Relaxed structures: Hf2CrMn

A uniaxial stress strained Hf2CrMn along [111]. Positive strain is tensile. The atoms and the rest of the lattice relaxed, so that the only stress is the imposed one.

Hf2CrMn (Fm-3m), spin-polarized, relaxed in PBEsol (GPAW):
{"group": "Fm-3m", "cell": {"a": 6.336}, "sites": [["Cr", "4a", 0, 0, 0], ["Hf", "8c", 0.25, 0.25, 0.25], ["Mn", "4b", 0, 0, 0.5]]}

Hf2CrMn (Fm-3m), spin-polarized, relaxed in LDA (our DFT code):
{"group": "Fm-3m", "cell": {"a": 6.238}, "sites": [["Cr", "4a", 0, 0, 0], ["Hf", "8c", 0.25, 0.25, 0.25], ["Mn", "4b", 0, 0, 0.5]]}

Hf2CrMn (Fm-3m), -1% uniaxial strain along [111], spin-polarized, relaxed in PBEsol (GPAW):
{"group": "R-3m", "cell": {"a": 4.495, "c": 10.864}, "sites": [["Cr", "3a", 0, 0, 0], ["Hf", "6c", 0, 0, 0.2502], ["Mn", "3b", 0, 0, 0.5]]}

Hf2CrMn (Fm-3m), -1% uniaxial strain along [111], spin-polarized, relaxed in LDA (our DFT code):
{"group": "R-3m", "cell": {"a": 4.426, "c": 10.696}, "sites": [["Cr", "3a", 0, 0, 0], ["Hf", "6c", 0, 0, 0.2501], ["Mn", "3b", 0, 0, 0.5]]}

Hf2CrMn (Fm-3m), -1% uniaxial strain along [111], spin-polarized, relaxed in r2SCAN (our DFT code):
{"group": "R-3m", "cell": {"a": 4.567, "c": 11.042}, "sites": [["Cr", "3a", 0, 0, 0], ["Hf", "6c", 0, 0, 0.2505], ["Mn", "3b", 0, 0, 0.5]]}

Hf2CrMn (Fm-3m), -2% uniaxial strain along [111], spin-polarized, relaxed in PBEsol (GPAW):
{"group": "R-3m", "cell": {"a": 4.51, "c": 10.754}, "sites": [["Cr", "3a", 0, 0, 0], ["Hf", "6c", 0, 0, 0.2503], ["Mn", "3b", 0, 0, 0.5]]}

Hf2CrMn (Fm-3m), -2% uniaxial strain along [111], spin-polarized, relaxed in LDA (our DFT code):
{"group": "R-3m", "cell": {"a": 4.442, "c": 10.588}, "sites": [["Cr", "3a", 0, 0, 0], ["Hf", "6c", 0, 0, 0.2502], ["Mn", "3b", 0, 0, 0.5]]}

Hf2CrMn (Fm-3m), -2% uniaxial strain along [111], spin-polarized, relaxed in r2SCAN (our DFT code):
{"group": "R-3m", "cell": {"a": 4.58, "c": 10.93}, "sites": [["Cr", "3a", 0, 0, 0], ["Hf", "6c", 0, 0, 0.2509], ["Mn", "3b", 0, 0, 0.5]]}

Hf2CrMn (Fm-3m), -3% uniaxial strain along [111], spin-polarized, relaxed in PBEsol (GPAW):
{"group": "R-3m", "cell": {"a": 4.527, "c": 10.644}, "sites": [["Cr", "3a", 0, 0, 0], ["Hf", "6c", 0, 0, 0.2505], ["Mn", "3b", 0, 0, 0.5]]}

Hf2CrMn (Fm-3m), -3% uniaxial strain along [111], spin-polarized, relaxed in LDA (our DFT code):
{"group": "R-3m", "cell": {"a": 4.458, "c": 10.48}, "sites": [["Cr", "3a", 0, 0, 0], ["Hf", "6c", 0, 0, 0.2502], ["Mn", "3b", 0, 0, 0.5]]}

Hf2CrMn (Fm-3m), -3% uniaxial strain along [111], spin-polarized, relaxed in r2SCAN (our DFT code):
{"group": "R-3m", "cell": {"a": 4.594, "c": 10.819}, "sites": [["Cr", "3a", 0, 0, 0], ["Hf", "6c", 0, 0, 0.2513], ["Mn", "3b", 0, 0, 0.5]]}

Hf2CrMn (Fm-3m), -3% uniaxial strain along [111], other dimensions held, spin-polarized, relaxed in PBEsol (GPAW):
{"group": "R-3m", "cell": {"a": 4.48, "c": 10.644}, "sites": [["Cr", "3a", 0, 0, 0], ["Hf", "6c", 0, 0, 0.2503], ["Mn", "3b", 0, 0, 0.5]]}

Hf2CrMn (Fm-3m), -3% uniaxial strain along [111], other dimensions held, spin-polarized, relaxed in LDA (our DFT code) (doubtful):
{"group": "R-3m", "cell": {"a": 4.411, "c": 10.48}, "sites": [["Cr", "3a", 0, 0, 0], ["Hf", "6c", 0, 0, 0.2501], ["Mn", "3b", 0, 0, 0.5]]}

Hf2CrMn (Fm-3m), -3% uniaxial strain along [111], other dimensions held, spin-polarized, relaxed in r2SCAN (our DFT code):
{"group": "R-3m", "cell": {"a": 4.553, "c": 10.819}, "sites": [["Cr", "3a", 0, 0, 0], ["Hf", "6c", 0, 0, 0.2509], ["Mn", "3b", 0, 0, 0.5]]}
